Relaxed structures: Cd5ZnO6

Hydrostatic pressure was applied to Cd5ZnO6. The atoms and the lattice relaxed at each pressure.

Cd5ZnO6 (P-3m1), relaxed in LDA (GPAW):
{"group": "P-3m1", "cell": {"a": 3.216, "c": 15.9}, "sites": [["Cd", "1a", 0, 0, 0], ["Cd", "2d", "1/3", "2/3", 0.1716], ["Cd", "2d", "1/3", "2/3", 0.6568], ["O", "2c", 0, 0, 0.2575], ["O", "2d", "1/3", "2/3", 0.4306], ["O", "2d", "1/3", "2/3", 0.9142], ["Zn", "1b", 0, 0, 0.5]]}

Cd5ZnO6 (P-3m1), at 5 GPa, relaxed in r2SCAN (VASP):
{"group": "P-3m1", "cell": {"a": 3.248, "c": 16.043}, "sites": [["Cd", "1a", 0, 0, 0], ["Cd", "2d", "1/3", "2/3", 0.1716], ["Cd", "2d", "1/3", "2/3", 0.6567], ["O", "2c", 0, 0, 0.2575], ["O", "2d", "1/3", "2/3", 0.4305], ["O", "2d", "1/3", "2/3", 0.9142], ["Zn", "1b", 0, 0, 0.5]]}

Cd5ZnO6 (P-3m1), at 5 GPa, relaxed in LDA (GPAW):
{"group": "P-3m1", "cell": {"a": 3.185, "c": 15.766}, "sites": [["Cd", "1a", 0, 0, 0], ["Cd", "2d", "1/3", "2/3", 0.1717], ["Cd", "2d", "1/3", "2/3", 0.6566], ["O", "2c", 0, 0, 0.2577], ["O", "2d", "1/3", "2/3", 0.4309], ["O", "2d", "1/3", "2/3", 0.9141], ["Zn", "1b", 0, 0, 0.5]]}

Cd5ZnO6 (P-3m1), at 10 GPa, relaxed in r2SCAN (VASP):
{"group": "P-3m1", "cell": {"a": 3.218, "c": 15.913}, "sites": [["Cd", "1a", 0, 0, 0], ["Cd", "2d", "1/3", "2/3", 0.1717], ["Cd", "2d", "1/3", "2/3", 0.6565], ["O", "2c", 0, 0, 0.2577], ["O", "2d", "1/3", "2/3", 0.4308], ["O", "2d", "1/3", "2/3", 0.9141], ["Zn", "1b", 0, 0, 0.5]]}

Cd5ZnO6 (P-3m1), at 10 GPa, relaxed in LDA (GPAW):
{"group": "P-3m1", "cell": {"a": 3.158, "c": 15.652}, "sites": [["Cd", "1a", 0, 0, 0], ["Cd", "2d", "1/3", "2/3", 0.1718], ["Cd", "2d", "1/3", "2/3", 0.6564], ["O", "2c", 0, 0, 0.2578], ["O", "2d", "1/3", "2/3", 0.4311], ["O", "2d", "1/3", "2/3", 0.9141], ["Zn", "1b", 0, 0, 0.5]]}

Cd5ZnO6 (P-3m1), at 20 GPa, relaxed in r2SCAN (VASP):
{"group": "P-3m1", "cell": {"a": 3.168, "c": 15.697}, "sites": [["Cd", "1a", 0, 0, 0], ["Cd", "2d", "1/3", "2/3", 0.1719], ["Cd", "2d", "1/3", "2/3", 0.6561], ["O", "2c", 0, 0, 0.258], ["O", "2d", "1/3", "2/3", 0.4313], ["O", "2d", "1/3", "2/3", 0.914], ["Zn", "1b", 0, 0, 0.5]]}

Cd5ZnO6 (P-3m1), at 20 GPa, relaxed in LDA (GPAW):
{"group": "P-3m1", "cell": {"a": 3.111, "c": 15.462}, "sites": [["Cd", "1a", 0, 0, 0], ["Cd", "2d", "1/3", "2/3", 0.172], ["Cd", "2d", "1/3", "2/3", 0.656], ["O", "2c", 0, 0, 0.2581], ["O", "2d", "1/3", "2/3", 0.4315], ["O", "2d", "1/3", "2/3", 0.914], ["Zn", "1b", 0, 0, 0.5]]}
